Relaxed structures: Co2GeSi

Films of Co2GeSi with (001) faces were cut to different thicknesses. Each has the bulk's composition, and bare surfaces. The in-plane lattice was held at the bulk's, and all atoms relaxed.

The (001) surface of Co2GeSi (P21), 4.5 Å film, relaxed in PBEsol (VASP):
8
Lattice="4.4748 0 0 0 4.4761 0 0 0 16.6433" pbc="T T F"
Ge 1.371 1.616 6.485
Co 0.737 3.846 6.864
Si 3.637 0.639 7.732
Co 2.933 2.851 7.807
Co 1.583 0.613 8.836
Si 0.88 2.877 8.911
Co 3.78 1.608 9.779
Ge 3.145 3.854 10.158

The (001) surface of Co2GeSi (P21), 9.0 Å film, relaxed in PBEsol (VASP):
16
Lattice="4.4748 0 0 0 4.4761 0 0 0 21.1291" pbc="T T F"
Ge 1.437 1.639 6.428
Co 0.754 3.906 6.771
Si 3.724 0.682 7.817
Co 2.938 2.855 7.88
Si 0.743 2.906 8.73
Co 1.655 0.624 8.813
Co 3.889 1.555 10.031
Ge 3.012 3.737 10.13
Ge 1.546 1.499 10.999
Co 0.669 3.793 11.098
Co 2.903 2.863 12.316
Si 3.815 0.668 12.399
Co 1.62 0.617 13.249
Si 0.834 2.921 13.312
Co 3.804 1.668 14.358
Ge 3.121 3.877 14.701
